Relaxed structures: In5GaN6

One point defect at a time was put into In5GaN6: N vacancy (site 3 of 4); N interstitial. The perfect cell has 24 atoms. Its lattice was held, and the atoms relaxed.

A neutral N vacancy (site 3 of 4) in In5GaN6 (Pmm2), 24-atom cell, relaxed in PBE:
23
Lattice="-3.5033 0 -4.9644 3.5033 0 -4.9644 0 -10.5582 0" pbc="T T T"
In -0.002 -6.952 -9.914
In 1.752 -8.776 -7.441
Ga 1.752 -5.429 -7.316
N -0.007 -5.249 -6.389
N 0 -8.742 -6.169
N 0.027 -1.803 -6.213
In 0.002 -6.952 -4.95
In 0.013 0 -4.981
In 3.491 0 -4.981
In -3.434 -3.56 -4.935
In -0.069 -3.56 -4.935
N 1.752 -10.55 -3.694
N 1.752 -6.88 -3.657
N 1.752 -3.663 -3.686
N -1.752 -0.007 -3.715
N -1.752 -6.871 -3.649
In -1.752 -1.873 -2.571
In 1.752 -8.739 -2.481
Ga 1.752 -5.265 -2.535
In 1.752 -1.809 -2.497
N 0.007 -5.249 -1.425
N 0 -8.742 -1.204
N -0.027 -1.803 -1.248

A neutral N interstitial in In5GaN6 (Pmm2), 24-atom cell, spin-polarized, relaxed in PBE:
25
Lattice="-3.5033 0 -4.9644 3.5033 0 -4.9644 0 -10.5582 0" pbc="T T T"
In 0.027 -3.626 -9.887
Ga 1.711 -5.261 -7.453
In 1.54 -8.416 -7.332
N -0.042 -5.282 -6.417
N 0.059 -1.863 -6.262
N -0.201 -8.703 -6.104
In 3.29 -10.487 -5.171
In 0.133 -0.036 -5.169
In 3.414 -6.898 -4.992
In 0.007 -3.626 -4.992
In -0.109 -6.898 -4.922
N 1.713 -10.541 -3.714
N -2.234 -10.064 -3.69
N 1.679 -6.86 -3.679
N -1.869 -6.775 -3.699
N -1.716 -3.747 -3.698
N 1.744 -3.663 -3.679
N -1.347 -0.455 -3.684
In 1.635 -8.716 -2.533
Ga 1.711 -5.262 -2.513
In 1.788 -1.807 -2.533
In -1.623 -2.106 -2.367
N -0.039 -5.241 -1.453
N -0.141 -8.66 -1.299
N 0.12 -1.821 -1.141
